Relaxed structures: Li2FeAlO4

In Li2FeAlO4, one O atom in 16 (site 2 of 3) was replaced by N, F or S. All runs used one cell of 32 atoms, in which the atoms and the lattice relaxed.

Li2FeAlO4 (Pmn21), spin-polarized, relaxed in PBEsol (VASP):
{"group": "Pmn2_1", "cell": {"a": 6.174, "b": 5.48, "c": 4.953}, "sites": [["Al", "2a", 0, 0.1677, 0.5014], ["Fe", "2a", 0, 0.834, 0.0036], ["Li", "4b", 0.2493, 0.6659, 0.5069], ["O", "2a", 0, 0.1534, 0.1422], ["O", "2a", 0, 0.8628, 0.6252], ["O", "4b", 0.2394, 0.3211, 0.607]]}

N substituting for O (site 2 of 3) in Li2FeAlO4 (Pmn21), 1 in 16, spin-polarized, relaxed in PBEsol (VASP):
32
Lattice="0 5.5263 4.8696 0 -5.537 4.8817 6.1979 0.0053 -4.8757" pbc="T T T"
O 3.093 0.758 -0.583
O 4.578 -1.773 -0.481
Li 4.654 -3.685 -0.033
Al 3.093 -0.922 0.002
Li 4.632 1.861 -0.043
O 0 -0.76 1.842
O 3.076 -0.849 1.78
O 3.122 4.682 1.774
O 4.715 -3.785 1.942
O 1.483 1.747 1.936
O 4.7 1.813 1.925
Fe 3.088 -4.616 2.425
Li 4.619 -1.889 2.369
Li 1.539 -1.841 2.41
Al 0 0.914 2.449
Fe 3.11 0.915 2.419
Li 1.579 3.643 2.363
Li 4.659 3.691 2.404
O 0 -4.705 4.16
O 0 0.844 4.236
O 3.105 0.753 4.293
O 1.616 3.757 4.345
O 1.619 -1.779 4.395
O 4.582 -1.774 4.351
Li 1.544 -3.69 4.842
Li 1.566 1.855 4.833
Fe 0 4.608 4.826
Fe 0 -0.931 4.851
Al 3.105 -0.927 4.878
N 0 -0.784 6.559
O 1.498 1.808 6.8
Al 0 0.955 7.246

S substituting for O (site 2 of 3) in Li2FeAlO4 (Pmn21), 1 in 16, spin-polarized, relaxed in PBEsol (VASP):
32
Lattice="0 5.5655 5.0495 0 -5.5468 5.0288 6.2041 -0.0094 -5.0391" pbc="T T T"
O 4.545 -1.771 -0.662
O 3.105 0.752 -0.636
Li 4.606 -3.655 -0.015
Al 3.127 -0.915 0.002
Li 4.671 1.838 -0.005
O 3.098 -0.84 1.78
O 0 -0.705 1.827
O 3.106 4.716 1.79
O 4.659 -3.815 1.971
O 1.545 1.741 1.981
O 4.703 1.849 2.015
Li 1.54 -1.793 2.395
Li 4.664 3.763 2.406
Fe 3.064 -4.674 2.511
Fe 3.14 0.882 2.521
Al 0 0.973 2.45
Li 4.329 -2.047 2.659
Li 1.875 3.509 2.669
O 0 0.879 4.234
O 0 -4.607 4.385
O 1.659 -1.762 4.377
O 3.099 0.762 4.403
O 4.57 -1.77 4.58
O 1.634 3.786 4.59
Fe 0 -0.92 4.775
Li 1.598 -3.646 5.024
Al 3.077 -0.906 5.041
Li 1.533 1.847 5.034
Fe 0 4.686 4.984
S 0 -0.966 6.978
O 1.501 1.859 7.055
Al 0 1.141 7.665
